Relaxed structures: TaMoS3Se

One point defect at a time was put into TaMoS3Se: Mo-on-Se antisite; Ta vacancy; Mo-on-Ta antisite. The perfect cell has 24 atoms. Its lattice was held, and the atoms relaxed.

TaMoS3Se (P3m1), relaxed in rev-vdW-DF2 (VASP):
{"group": "P3m1", "cell": {"a": 3.279, "c": 12.384}, "sites": [["Mo", "1c", "2/3", "1/3", 0.7426], ["S", "1a", 0, 0, 0.6206], ["S", "1c", "2/3", "1/3", 0.1246], ["S", "1c", "2/3", "1/3", 0.38], ["Se", "1a", 0, 0, 0.8797], ["Ta", "1a", 0, 0, 0.2525]]}

A neutral Mo-on-Se antisite in TaMoS3Se (P3m1), 24-atom cell, relaxed in rev-vdW-DF2 (VASP):
{"group": "P3m1", "cell": {"a": 6.558, "c": 12.384}, "sites": [["Mo", "1a", 0, 0, 0.9783], ["Mo", "1b", "1/3", "2/3", 0.751], ["Mo", "3d", 0.3261, 0.163, 0.7573], ["S", "1a", 0, 0, 0.6358], ["S", "1b", "1/3", "2/3", 0.1064], ["S", "1b", "1/3", "2/3", 0.3625], ["S", "3d", 0.3258, 0.1629, 0.1027], ["S", "3d", 0.3349, 0.1674, 0.3614], ["S", "3d", 0.5037, 0.0075, 0.633], ["Se", "3d", 0.0079, 0.5039, 0.8897], ["Ta", "1a", 0, 0, 0.2351], ["Ta", "3d", 0.0024, 0.5012, 0.2328]]}

A neutral Ta vacancy in TaMoS3Se (P3m1), 24-atom cell, relaxed in rev-vdW-DF2 (VASP):
{"group": "P3m1", "cell": {"a": 6.558, "c": 12.384}, "sites": [["Mo", "1b", "1/3", "2/3", 0.7421], ["Mo", "3d", 0.3334, 0.1667, 0.742], ["S", "1a", 0, 0, 0.6202], ["S", "1b", "1/3", "2/3", 0.1288], ["S", "1b", "1/3", "2/3", 0.3768], ["S", "3d", 0.0005, 0.5003, 0.6202], ["S", "3d", 0.3417, 0.1709, 0.1245], ["S", "3d", 0.3421, 0.171, 0.3811], ["Se", "1a", 0, 0, 0.8793], ["Se", "3d", 0.0003, 0.5002, 0.8793], ["Ta", "3d", 0.5067, 0.0133, 0.2531]]}

A neutral Mo-on-Ta antisite in TaMoS3Se (P3m1), 24-atom cell, relaxed in rev-vdW-DF2 (VASP):
{"group": "P3m1", "cell": {"a": 6.558, "c": 12.384}, "sites": [["Mo", "1a", 0, 0, 0.2523], ["Mo", "1b", "1/3", "2/3", 0.7426], ["Mo", "3d", 0.3333, 0.1667, 0.7426], ["S", "1a", 0, 0, 0.6205], ["S", "1b", "1/3", "2/3", 0.1239], ["S", "1b", "1/3", "2/3", 0.3807], ["S", "3d", 0, 0.5, 0.6206], ["S", "3d", 0.3303, 0.1652, 0.3781], ["S", "3d", 0.3305, 0.1652, 0.1265], ["Se", "1a", 0, 0, 0.8798], ["Se", "3d", 0.5, 0, 0.8798], ["Ta", "3d", 0.0028, 0.5014, 0.2525]]}
